Relaxed structures: WIr2Pd

The amount of Au in strained WIr2Pd was varied, by putting it in place of one Pd atom in cells of 36 and 16 atoms. In each cell the atoms and the lattice normal to the strained plane relaxed.

WIr2Pd (P-6m2), under +0.75% of biaxial strain in the (0001) plane, relaxed in r2SCAN (VASP):
{"group": "P-6m2", "cell": {"a": 2.775, "c": 8.935}, "sites": [["Ir", "2i", "2/3", "1/3", 0.2384], ["Pd", "1b", 0, 0, 0.5], ["W", "1a", 0, 0, 0]]}

Au substituting for Pd in WIr2Pd (P-6m2), under +0.75% of biaxial strain in the (0001) plane, 11.1% Au, relaxed in PBEsol (VASP):
{"group": "P-6m2", "cell": {"a": 8.326, "c": 8.871}, "sites": [["Au", "1b", 0, 0, 0.5], ["Ir", "6n", 0.2224, 0.4448, 0.2401], ["Ir", "6n", 0.2236, 0.1118, 0.2389], ["Ir", "6n", 0.5556, 0.1113, 0.2403], ["Pd", "1d", "1/3", "2/3", 0.5], ["Pd", "1f", "2/3", "1/3", 0.5], ["Pd", "6m", 0.0001, 0.335, 0.5], ["W", "1a", 0, 0, 0], ["W", "1c", "1/3", "2/3", 0], ["W", "1e", "2/3", "1/3", 0], ["W", "6l", 0.0001, 0.3337, 0]]}

Au substituting for Pd in WIr2Pd (P-6m2), under +0.75% of biaxial strain in the (0001) plane, 25% Au, relaxed in PBEsol (VASP):
{"group": "P-6m2", "cell": {"a": 5.551, "c": 8.918}, "sites": [["Au", "1d", "1/3", "2/3", 0.5], ["Ir", "2i", "2/3", "1/3", 0.2393], ["Ir", "6n", 0.1657, 0.3313, 0.2384], ["Pd", "3k", 0.3335, 0.1668, 0.5], ["W", "1c", "1/3", "2/3", 0], ["W", "3j", 0.3337, 0.1669, 0]]}

Au substituting for Pd in WIr2Pd (P-6m2), under +0.75% of biaxial strain in the (0001) plane, 25% Au, relaxed in r2SCAN (VASP):
{"group": "P-6m2", "cell": {"a": 5.551, "c": 9.012}, "sites": [["Au", "1d", "1/3", "2/3", 0.5], ["Ir", "2i", "2/3", "1/3", 0.2367], ["Ir", "6n", 0.1657, 0.3314, 0.2359], ["Pd", "3k", 0.3335, 0.1668, 0.5], ["W", "1c", "1/3", "2/3", 0], ["W", "3j", 0.3337, 0.1668, 0]]}
